Relaxed structures: BiAl3O6

In BiAl3O6, one Bi atom in 4 was replaced by Ge or Sn. All runs used one cell of 40 atoms, in which the atoms and the lattice relaxed.

Ge substituting for Bi in BiAl3O6 (R3), 1 in 4, spin-polarized, relaxed in PBE (GPAW):
{"group": "R3", "cell": {"a": 10.211, "c": 13.525}, "sites": [["Al", "3a", 0, 0, 0.1441], ["Al", "3a", 0, 0, 0.35], ["Al", "3a", 0, 0, 0.6545], ["Al", "9b", 0.0054, 0.5028, 0.6539], ["Al", "9b", 0.1662, 0.8298, 0.6827], ["Al", "9b", 0.1686, 0.3388, 0.4778], ["Bi", "9b", 0.0013, 0.5038, 0.8806], ["Ge", "3a", 0, 0, 0.8662], ["O", "9b", 0.0008, 0.8221, 0.4089], ["O", "9b", 0.0075, 0.339, 0.0717], ["O", "9b", 0.0118, 0.8416, 0.0774], ["O", "9b", 0.0521, 0.6769, 0.5843], ["O", "9b", 0.0555, 0.1819, 0.5834], ["O", "9b", 0.1448, 0.4686, 0.5811], ["O", "9b", 0.1585, 0.046, 0.2508], ["O", "9b", 0.1619, 0.154, 0.7425]]}

Sn substituting for Bi in BiAl3O6 (R3), 1 in 4, spin-polarized, relaxed in PBE (GPAW):
{"group": "R3", "cell": {"a": 10.253, "c": 13.552}, "sites": [["Al", "3a", 0, 0, 0.1437], ["Al", "3a", 0, 0, 0.349], ["Al", "3a", 0, 0, 0.6532], ["Al", "9b", 0.0024, 0.5013, 0.6541], ["Al", "9b", 0.1665, 0.8316, 0.6821], ["Al", "9b", 0.167, 0.3351, 0.4775], ["Bi", "9b", 0.0012, 0.5025, 0.8807], ["O", "9b", 0.0093, 0.3412, 0.073], ["O", "9b", 0.0117, 0.842, 0.0764], ["O", "9b", 0.0532, 0.6769, 0.5839], ["O", "9b", 0.0551, 0.1795, 0.5832], ["O", "9b", 0.1326, 0.4558, 0.5821], ["O", "9b", 0.1559, 0.667, 0.075], ["O", "9b", 0.1573, 0.0451, 0.2503], ["O", "9b", 0.1637, 0.1546, 0.742], ["Sn", "3a", 0, 0, 0.8729]]}
